Computed properties of ScFeSi (P4/nmm)

The starting structure is a calculated one from the Alexandria database (agm002242479).

PBEsol: plane-wave DFT (our DFT code), gave the structure
HSE06: hybrid DFT (our DFT code), at the PBEsol geometry
PET-OMat-S: machine-learned potential, relaxed for itself
r2SCAN: meta-GGA DFT (our DFT code), relaxed for itself

Computing times, on virtual CPUs of a shared AMD EPYC server
Method | k-points | One run
PBEsol (our DFT code) | 10×10×6 | 32 s on 1 CPU
r2SCAN (our DFT code) | 10×10×6 | 30 s on 1 CPU
rMS-RPBEl (VASP) | 10×10×6 | not given
HSE06 (our DFT code) | 10×10×6 | 52 s on 6 CPUs
HSE12s (our DFT code) | 10×10×6 | 85 s on 6 CPUs
PET-OMat-S | n/a | under 1 s on 1 CPU
PBEsol+DMFT (w2dynamics) | 10×10×6 | not given
One run is the wall time to compute the 6-atom cell from scratch, at fixed geometry with those k-points, plus any analysis of its bands, orbitals and charges, which differs between methods. DMFT's k-points and times are for primitive cells, which can have fewer atoms, and one run covers its bands and all the iterations of its loop.

The properties listed below are for a state with no moment on Fe. HSE06 tends to make a metal's bands too wide and its moments too large, so a GGA is often nearer to measurement. The density of states is a broadened average over interpolated bands, and can be 20% or more from the value at the Fermi level itself.

The crystal is tetragonal (P4/nmm). Its primitive cell in fractional coordinates:
a, b, c = 3.886, 3.886, 6.004 Å; α, β, γ = 90°, 90°, 90°
Si 0.5 0 0.7999
Si 0 0.5 0.2001
Sc 0.5 0 0.3114
Sc 0 0.5 0.6886
Fe 0 0 0
Fe 0.5 0.5 0

Formation energy (eV/atom): PBEsol gives −0.746, PET-OMat-S gives −0.674, r2SCAN gives −0.548
Volume per atom (Å³): PBEsol gives 15.11, PET-OMat-S gives 15.66, r2SCAN gives 15.43
Bulk modulus (GPa): PBEsol gives 124, PET-OMat-S gives 109, r2SCAN gives 125
Density of states at E_F (states/eV per atom): PBEsol gives 0.88, HSE06 gives 0.54, r2SCAN gives 0.70
Shear modulus (GPa): PBEsol gives 63, PET-OMat-S gives 55, r2SCAN gives 71
Debye temperature from elasticity (K): PBEsol gives 492, PET-OMat-S gives 461, r2SCAN gives 522
Highest phonon at Γ (cm⁻¹): PBEsol gives 411, PET-OMat-S gives 394, r2SCAN gives 409

It has no band gap in PBEsol, and the states at the Fermi level are mainly Fe d and Sc d. It has none in HSE06 or HSE12s either. Dynamical mean-field theory (PBEsol+DMFT in w2dynamics; U = 6.6 eV and J = 0.82 eV on Fe d) describes the paramagnet at 600 K. Such results depend on U and J. The paramagnet is a Fermi liquid. It has a mass enhancement of 1.2 and no large unscreened d moment.

At 0 K, PBEsol finds no imaginary vibration at the zone centre.